Tetragonal CdMnP from first principles

This crystal was built from MgMnP (P4/nmm) by replacing Mg by Cd.

Our DFT code relaxed the cell in r2SCAN, with our DFT code's soft PAW datasets, plane waves to 500 eV, Gaussian smearing of 0.1 eV. That geometry also served for PBEsol+SOC (VASP). A copy was also relaxed with the hybrid HSE06 (our DFT code) and PBEsol (our DFT code).

Computing times, on virtual CPUs of a shared AMD EPYC server
Method | k-points | One run
r2SCAN (our DFT code) | 11×11×7 | 2.1 min on 1 CPU
r2SCAN (VASP) | 11×11×7 | not given
PBEsol (our DFT code) | 11×11×7 | 78 s on 1 CPU
PBEsol+SOC (VASP) | 11×11×7 | not given
r2SCAN+rVV10 (VASP) | 11×11×7 | not given
HSE06 (our DFT code) | 9×9×6 | 86 s on 12 CPUs
PBEsol+DMFT (w2dynamics) | 10×10×8 | not given
One run is the wall time to compute the 6-atom cell from scratch, at fixed geometry with those k-points, plus any analysis of its bands, orbitals and charges, which differs between methods. DMFT's k-points and times are for primitive cells, which can have fewer atoms, and one run covers its bands and all the iterations of its loop.

r2SCAN tends to overstate a metal's moments. The formation energy's elemental references include antiferromagnetic fcc Mn and orthorhombic P. HSE06 tends to make a metal's bands too wide and its moments too large, so a GGA is often nearer to measurement. The density of states is a broadened average over interpolated bands, and can be 20% or more from the value at the Fermi level itself. Bulk CdMnP was computed with parallel spins. At its relaxed geometry under PBEsol, the lower of two antiparallel starts ends within 15 meV per magnetic atom, so the true order is left open. That test may not hold for r2SCAN, which finds much larger moments.

The crystal is tetragonal (P4/nmm). Its primitive cell in POSCAR format:
CdMnP
1.0
4.1577 0 0
0 4.1577 0
0 0 6.071
Cd P Mn
2 2 2
Direct
0.5 0 0.342
0 0.5 0.658
0.5 0 0.7685
0 0.5 0.2315
0 0 0
0.5 0.5 0

Property | r2SCAN | HSE06 | PBEsol | PBEsol+SOC
Formation energy (eV/atom) | −0.235 | −0.200 | −0.229 | n/a
Spin moment per atom (μB) | 1.27 | 1.37 | 0.13 | 1.07
Volume per atom (Å³) | 17.49 | 18.31 | 14.66 | n/a
Bulk modulus (GPa) | n/a | n/a | 130 | n/a
Density of states at E_F (states/eV per atom) | 0.32 | 0.19 | 0.61 | 0.61
Shear modulus (GPa) | n/a | n/a | 59 | n/a

It has no band gap in r2SCAN. It has none in HSE06 either. The machine-learned potential MACE-MPA-0 disagrees on the shear modulus, giving 18 GPa. Dynamical mean-field theory (PBEsol+DMFT in w2dynamics; U = 6 eV and J = 0.76 eV on Mn d; a static U of 2 eV on P p) describes the paramagnet at 600 K. Such results depend on U and J, and some true Mott insulators stay metals. The paramagnet is a bad metal, in which d electrons of Mn scatter too strongly to form quasiparticles, so it has no mass enhancement. It has unscreened d moments of up to 3.1 μB.

At 0 K, r2SCAN finds no imaginary vibration at the zone centre.